Crystal record: Hf2Nb2Ta3TiC8 (P1)

This crystal was built from HfNbTi2C4 (C2/m; itself made from TiNbC2 by substitution) by replacing 75% of the Ti by Ta in an ordered pattern.

How was it computed?
Structure relaxed by r2SCAN in our DFT code. Also run on that structure: the hybrid HSE12+SOC (our DFT code). Relaxed separately: PBEsol (our DFT code).

Computing times, on virtual CPUs of a shared AMD EPYC server
Method | k-points | One run
r2SCAN (our DFT code) | 6×6×6 | 2.6 min on 2 CPUs
r2SCAN (VASP) | 6×6×6 | not given
PBEsol (our DFT code) | 6×6×6 | 3.1 min on 1 CPU
r2SCAN+SOC (our DFT code) | 6×6×6 | 3.3 min on 6 CPUs
HSE06 (our DFT code) | 6×6×6 | 4.6 min on 8 CPUs
HSE12+SOC (our DFT code) | 6×6×6 | 13 min on 16 CPUs
One run is the wall time to compute the 16-atom cell from scratch, at fixed geometry with those k-points, plus any analysis of its bands, orbitals and charges, which differs between methods.

The formation energy's elemental references include diamond-cubic C. HSE12+SOC tends to make a metal's bands too wide and its moments too large, so a GGA is often nearer to measurement. HSE12 is a refit of the screened hybrid HSE06, with more exact exchange. The density of states is a broadened average over interpolated bands, and can be 20% or more from the value at the Fermi level itself.

Where are the atoms?
The crystal is triclinic (P1). Its primitive cell in POSCAR format:
Hf2Nb2Ta3TiC8
1.0
-5.2696 1.5902 0
-0.0018 6.3546 -0.0024
0.9633 3.1791 -5.4202
C Ta Ti Nb Hf
8 3 1 2 2
Direct
0.2572 0.749 0.3734
0.2585 0.2485 0.3738
0.7434 0.7543 0.1194
0.7446 0.2533 0.1213
0.2568 0.2455 0.8785
0.2567 0.7475 0.8787
0.7419 0.2505 0.6274
0.742 0.7513 0.6274
0.5016 0.5003 0.2489
0.5019 0.0002 0.2485
0.4982 0.4995 0.7519
0.4989 0.9996 0.7512
0 0.9999 0.9984
0.9947 0.5029 0.9986
0.0034 0.4978 0.5011
0.0003 0 0.5014

What is known of its stability?
At 0 K, PBEsol finds no imaginary vibration at the zone centre. Its r2SCAN energy of mixing from HfNbTi2C4 and HfNbTa2C4 in the C2/m structure is −13 meV/atom.

What does the calculation predict?
Property | Method and value
Formation energy (eV/atom) | r2SCAN gives −0.898, PBEsol gives −0.811
Volume per atom (Å³) | r2SCAN gives 11.34, PBEsol gives 11.13
Density of states within 0.4 eV of E_F (states/eV per atom) | r2SCAN gives 0.29, PBEsol gives 0.30, HSE12+SOC gives 0.23

It has no band gap in r2SCAN. It has none in HSE06 or HSE12+SOC either.